Relaxed structures: Cd2HgZn3S6

In Cd2HgZn3S6, every S atom was replaced by Se or Te. Each began in the structure of Cd2HgZn3S6, and the atoms and the lattice relaxed within its symmetry.

Cd2HgZn3S6 (P3m1), relaxed in HSE06:
{"group": "P3m1", "cell": {"a": 3.991, "c": 19.753}, "sites": [["Cd", "1a", 0, 0, 0.9937], ["Cd", "1b", "1/3", "2/3", 0.1718], ["Hg", "1a", 0, 0, 0.5068], ["S", "1a", 0, 0, 0.1216], ["S", "1a", 0, 0, 0.635], ["S", "1b", "1/3", "2/3", 0.3002], ["S", "1b", "1/3", "2/3", 0.944], ["S", "1c", "2/3", "1/3", 0.4546], ["S", "1c", "2/3", "1/3", 0.7896], ["Zn", "1b", "1/3", "2/3", 0.8256], ["Zn", "1c", "2/3", "1/3", 0.3363], ["Zn", "1c", "2/3", "1/3", 0.6708]]}

Cd2HgZn3Se6 (P3m1), relaxed in HSE06:
{"group": "P3m1", "cell": {"a": 4.182, "c": 20.652}, "sites": [["Cd", "1a", 0, 0, 0.9941], ["Cd", "1b", "1/3", "2/3", 0.1715], ["Hg", "1a", 0, 0, 0.506], ["Se", "1a", 0, 0, 0.122], ["Se", "1a", 0, 0, 0.6342], ["Se", "1b", "1/3", "2/3", 0.2998], ["Se", "1b", "1/3", "2/3", 0.9452], ["Se", "1c", "2/3", "1/3", 0.455], ["Se", "1c", "2/3", "1/3", 0.7898], ["Zn", "1b", "1/3", "2/3", 0.826], ["Zn", "1c", "2/3", "1/3", 0.3359], ["Zn", "1c", "2/3", "1/3", 0.6703]]}

Cd2HgZn3Te6 (P3m1), relaxed in HSE06:
{"group": "P3m1", "cell": {"a": 4.488, "c": 22.099}, "sites": [["Cd", "1a", 0, 0, 0.995], ["Cd", "1b", "1/3", "2/3", 0.1713], ["Hg", "1a", 0, 0, 0.5046], ["Te", "1a", 0, 0, 0.1229], ["Te", "1a", 0, 0, 0.6323], ["Te", "1b", "1/3", "2/3", 0.2993], ["Te", "1b", "1/3", "2/3", 0.9469], ["Te", "1c", "2/3", "1/3", 0.4562], ["Te", "1c", "2/3", "1/3", 0.7897], ["Zn", "1b", "1/3", "2/3", 0.8267], ["Zn", "1c", "2/3", "1/3", 0.336], ["Zn", "1c", "2/3", "1/3", 0.6691]]}

Cd2HgZn3Se6 (P3m1), held on the lattice of Cd2HgZn3S6, relaxed in HSE06:
{"group": "P3m1", "cell": {"a": 3.991, "c": 19.753}, "sites": [["Cd", "1a", 0, 0, 0.9944], ["Cd", "1b", "1/3", "2/3", 0.1732], ["Hg", "1a", 0, 0, 0.5081], ["Se", "1a", 0, 0, 0.1216], ["Se", "1a", 0, 0, 0.6359], ["Se", "1b", "1/3", "2/3", 0.301], ["Se", "1b", "1/3", "2/3", 0.9433], ["Se", "1c", "2/3", "1/3", 0.454], ["Se", "1c", "2/3", "1/3", 0.7898], ["Zn", "1b", "1/3", "2/3", 0.824], ["Zn", "1c", "2/3", "1/3", 0.3347], ["Zn", "1c", "2/3", "1/3", 0.6698]]}
